Relaxed structures: PdCu5

In PdCu5, every Pd atom was replaced by Co or Ag. Each began in the structure of PdCu5, and the atoms and the lattice relaxed within its symmetry.

PdCu5 (Cmmm), relaxed in HSE06:
{"group": "Cmmm", "cell": {"a": 3.725, "b": 11.018, "c": 3.66}, "sites": [["Cu", "2c", 0, 0.5, 0.5], ["Cu", "4i", 0, 0.3304, 0], ["Cu", "4j", 0, 0.1693, 0.5], ["Pd", "2a", 0, 0, 0]]}

PdCu5 (Cmmm), relaxed in HISS:
{"group": "Cmmm", "cell": {"a": 3.727, "b": 11.02, "c": 3.653}, "sites": [["Cu", "2c", 0, 0.5, 0.5], ["Cu", "4i", 0, 0.3304, 0], ["Cu", "4j", 0, 0.1693, 0.5], ["Pd", "2a", 0, 0, 0]]}

CoCu5 (Cmmm), spin-polarized, relaxed in PBEsol:
{"group": "Cmmm", "cell": {"a": 3.58, "b": 10.563, "c": 3.545}, "sites": [["Co", "2a", 0, 0, 0], ["Cu", "2c", 0, 0.5, 0.5], ["Cu", "4i", 0, 0.3342, 0], ["Cu", "4j", 0, 0.1656, 0.5]]}

CoCu5 (Cmmm), spin-polarized, relaxed in HSE06:
{"group": "Cmmm", "cell": {"a": 3.671, "b": 10.949, "c": 3.616}, "sites": [["Co", "2a", 0, 0, 0], ["Cu", "2c", 0, 0.5, 0.5], ["Cu", "4i", 0, 0.3329, 0], ["Cu", "4j", 0, 0.167, 0.5]]}

AgCu5 (Cmmm), relaxed in HSE06:
{"group": "Cmmm", "cell": {"a": 3.705, "b": 11.355, "c": 3.703}, "sites": [["Ag", "2a", 0, 0, 0], ["Cu", "2c", 0, 0.5, 0.5], ["Cu", "4i", 0, 0.328, 0], ["Cu", "4j", 0, 0.1717, 0.5]]}

AgCu5 (Cmmm), relaxed in HISS:
{"group": "Cmmm", "cell": {"a": 3.696, "b": 11.373, "c": 3.702}, "sites": [["Ag", "2a", 0, 0, 0], ["Cu", "2c", 0, 0.5, 0.5], ["Cu", "4i", 0, 0.328, 0], ["Cu", "4j", 0, 0.1716, 0.5]]}

CoCu5 (Cmmm), held on the lattice of PdCu5, spin-polarized, relaxed in r2SCAN:
{"group": "Cmmm", "cell": {"a": 3.675, "b": 10.808, "c": 3.646}, "sites": [["Co", "2a", 0, 0, 0], ["Cu", "2c", 0, 0.5, 0.5], ["Cu", "4i", 0, 0.3334, 0], ["Cu", "4j", 0, 0.1666, 0.5]]}

CoCu5 (Cmmm), held on the lattice of PdCu5, spin-polarized, relaxed in PBEsol:
{"group": "Cmmm", "cell": {"a": 3.659, "b": 10.758, "c": 3.63}, "sites": [["Co", "2a", 0, 0, 0], ["Cu", "2c", 0, 0.5, 0.5], ["Cu", "4i", 0, 0.3346, 0], ["Cu", "4j", 0, 0.1654, 0.5]]}

CoCu5 (Cmmm), held on the lattice of PdCu5, spin-polarized, relaxed in HSE06:
{"group": "Cmmm", "cell": {"a": 3.725, "b": 11.017, "c": 3.66}, "sites": [["Co", "2a", 0, 0, 0], ["Cu", "2c", 0, 0.5, 0.5], ["Cu", "4i", 0, 0.3329, 0], ["Cu", "4j", 0, 0.167, 0.5]]}
